Crystal record: Ca6CAs2Te (P4/mmm)

This crystal was derived from Sr6CN2Se (P4/mmm; itself made from Sr3NSb by substitution) by replacing Se by Te, then replacing Sr by Ca, then replacing N by As.

We optimised the atoms and lattice with plane-wave PBEsol in VASP, keeping the symmetry. For comparison we relaxed it with the machine-learned potential MACE-MPA-0.

Computing times, on virtual CPUs of a shared server
Method | k-points | One run
PBEsol (VASP) | 6×6×3 | 4.2 min on 2 CPUs
MS2 (VASP) | 6×6×3 | 17 min on 2 CPUs
MACE-MPA-0 | n/a | under 1 s on 1 CPU
One run is the wall time to compute the 10-atom cell from scratch, at fixed geometry with those k-points, plus any analysis of its bands, orbitals and charges, which differs between methods.

A machine-learned potential finds that this structure, once disturbed, distorts and gains at least 450 meV per atom. The formation energy's elemental references include diamond-cubic C.

data_Ca6CAs2Te
_symmetry_space_group_name_H-M 'P4/mmm'
_symmetry_Int_Tables_number 123
_cell_length_a 5.287
_cell_length_b 5.287
_cell_length_c 10.992
_cell_angle_alpha 90
_cell_angle_beta 90
_cell_angle_gamma 90
loop_
_atom_site_label
_atom_site_fract_x
_atom_site_fract_y
_atom_site_fract_z
C1 0 0 0
As1 0.5 0.5 0.2518
Te1 0 0 0.5
Ca1 0.5 0.5 0
Ca2 0 0.5 0.1932
Ca3 0.5 0.5 0.5

At 0 K, MACE-MPA-0 finds it unstable, with imaginary vibration at the zone centre (down to 185i cm⁻¹).

Method | Formation energy (eV/atom) | Volume per atom (Å³)
PBEsol | −0.286 | 30.73
MACE-MPA-0 | −0.313 | 31.57

It has no band gap in PBEsol.